Relaxed structures: CdZn2SeTe2

In CdZn2SeTe2, a fraction x of the Cd atoms was replaced by Mg. Every composition used one cell of 12 atoms with 2 of these sites, and the atoms and the lattice relaxed.

CdZn2SeTe2 (I-4m2), relaxed in vdW-DF3-opt2 (Quantum ESPRESSO):
{"group": "I-4m2", "cell": {"a": 4.316, "c": 18.444}, "sites": [["Cd", "2a", 0, 0, 0], ["Se", "2d", 0, 0.5, 0.75], ["Te", "4f", 0, 0.5, 0.0968], ["Zn", "4e", 0, 0, 0.321]]}

CdZn2SeTe2 (I-4m2), relaxed in r2SCAN+SOC (our DFT code):
{"group": "I-4m2", "cell": {"a": 4.312, "c": 18.44}, "sites": [["Cd", "2a", 0, 0, 0], ["Se", "2d", 0, 0.5, 0.75], ["Te", "4f", 0, 0.5, 0.0969], ["Zn", "4e", 0, 0, 0.3209]]}

CdZn2SeTe2 (I-4m2), relaxed in HSE12 (our DFT code):
{"group": "I-4m2", "cell": {"a": 4.324, "c": 18.462}, "sites": [["Cd", "2a", 0, 0, 0], ["Se", "2d", 0, 0.5, 0.75], ["Te", "4f", 0, 0.5, 0.0962], ["Zn", "4e", 0, 0, 0.3213]]}

CdZn2SeTe2 (I-4m2), relaxed in LDA (SIESTA):
{"group": "I-4m2", "cell": {"a": 4.272, "c": 18.096}, "sites": [["Cd", "2a", 0, 0, 0], ["Se", "2c", 0, 0.5, 0.25], ["Te", "4f", 0, 0.5, 0.5961], ["Zn", "4e", 0, 0, 0.3211]]}

MgCdZn4Se2Te4 (C222), relaxed in PBEsol (our DFT code):
{"group": "C222", "cell": {"a": 6.026, "b": 18.324, "c": 6.026}, "sites": [["Cd", "2c", 0, 0.5, 0.5], ["Mg", "2a", 0, 0, 0], ["Se", "4k", 0.25, 0.25, 0.2501], ["Te", "8l", 0.2476, 0.096, 0.7525], ["Zn", "4g", 0, 0.3212, 0], ["Zn", "4h", 0, 0.1787, 0.5]]}

MgCdZn4Se2Te4 (C222), relaxed in vdW-DF3-opt2 (Quantum ESPRESSO):
{"group": "C222", "cell": {"a": 6.077, "b": 18.438, "c": 6.076}, "sites": [["Cd", "2c", 0, 0.5, 0.5], ["Mg", "2a", 0, 0, 0], ["Se", "4k", 0.25, 0.25, 0.2507], ["Te", "8l", 0.2464, 0.0957, 0.7539], ["Zn", "4g", 0, 0.3212, 0], ["Zn", "4h", 0, 0.1785, 0.5]]}

MgCdZn4Se2Te4 (C222), relaxed in r2SCAN+SOC (our DFT code):
{"group": "C222", "cell": {"a": 6.075, "b": 18.428, "c": 6.074}, "sites": [["Cd", "2c", 0, 0.5, 0.5], ["Mg", "2a", 0, 0, 0], ["Se", "4k", 0.25, 0.25, 0.2505], ["Te", "8l", 0.2467, 0.0959, 0.7535], ["Zn", "4g", 0, 0.3212, 0], ["Zn", "4h", 0, 0.1786, 0.5]]}

MgCdZn4Se2Te4 (C222), relaxed in HSE12 (our DFT code):
{"group": "C222", "cell": {"a": 6.09, "b": 18.457, "c": 6.089}, "sites": [["Cd", "2c", 0, 0.5, 0.5], ["Mg", "2a", 0, 0, 0], ["Se", "4k", 0.25, 0.25, 0.2505], ["Te", "8l", 0.2468, 0.0951, 0.7534], ["Zn", "4g", 0, 0.3216, 0], ["Zn", "4h", 0, 0.1782, 0.5]]}

MgCdZn4Se2Te4 (C222), relaxed in LDA (SIESTA):
{"group": "C222", "cell": {"a": 6.025, "b": 18.138, "c": 6.025}, "sites": [["Cd", "2c", 0, 0.5, 0.5], ["Mg", "2a", 0, 0, 0], ["Se", "4k", 0.25, 0.25, 0.2501], ["Te", "8l", 0.2481, 0.0957, 0.752], ["Zn", "4g", 0, 0.3212, 0], ["Zn", "4h", 0, 0.1788, 0.5]]}

MgZn2SeTe2 (I-4m2), relaxed in HSE06 (our DFT code) (doubtful: two programs disagree under PBEsol):
{"group": "I-4m2", "cell": {"a": 4.301, "c": 18.434}, "sites": [["Mg", "2a", 0, 0, 0], ["Se", "2d", 0, 0.5, 0.75], ["Te", "4f", 0, 0.5, 0.094], ["Zn", "4e", 0, 0, 0.3221]]}

MgZn2SeTe2 (I-4m2), relaxed in r2SCAN (our DFT code) (doubtful: two programs disagree under PBEsol):
{"group": "I-4m2", "cell": {"a": 4.286, "c": 18.369}, "sites": [["Mg", "2a", 0, 0, 0], ["Se", "2d", 0, 0.5, 0.75], ["Te", "4f", 0, 0.5, 0.0947], ["Zn", "4e", 0, 0, 0.3217]]}

MgZn2SeTe2 (I-4m2), relaxed in HSE12 (our DFT code):
{"group": "I-4m2", "cell": {"a": 4.295, "c": 18.413}, "sites": [["Mg", "2a", 0, 0, 0], ["Se", "2d", 0, 0.5, 0.75], ["Te", "4f", 0, 0.5, 0.094], ["Zn", "4e", 0, 0, 0.3221]]}

MgZn2SeTe2 (I-4m2), relaxed in LDA (SIESTA):
{"group": "I-4m2", "cell": {"a": 4.259, "c": 18.11}, "sites": [["Mg", "2a", 0, 0, 0], ["Se", "2d", 0, 0.5, 0.75], ["Te", "4f", 0, 0.5, 0.0951], ["Zn", "4e", 0, 0, 0.3213]]}
